Relaxed structures: NiFe

Films of NiFe with (101) faces were cut to different thicknesses. Each has the bulk's composition, and bare surfaces. The in-plane lattice was held at the bulk's, and all atoms relaxed.

The (101) surface of NiFe (P4/mmm), 12.3 Å film, spin-polarized, relaxed in PBE (VASP):
12
Lattice="4.3716 0 0 0 2.5144 0 0 0 23.2857" pbc="T T F"
Fe 2.95 0 6.524
Ni 0.762 1.257 6.54
Ni 3.638 1.257 8.549
Fe 1.458 0 8.556
Fe 0.035 0 10.605
Ni 2.216 1.257 10.616
Fe 2.948 0 12.681
Ni 0.767 1.257 12.669
Fe 1.525 0 14.73
Ni 3.716 1.257 14.736
Ni 2.22 1.257 16.746
Fe 0.033 0 16.762
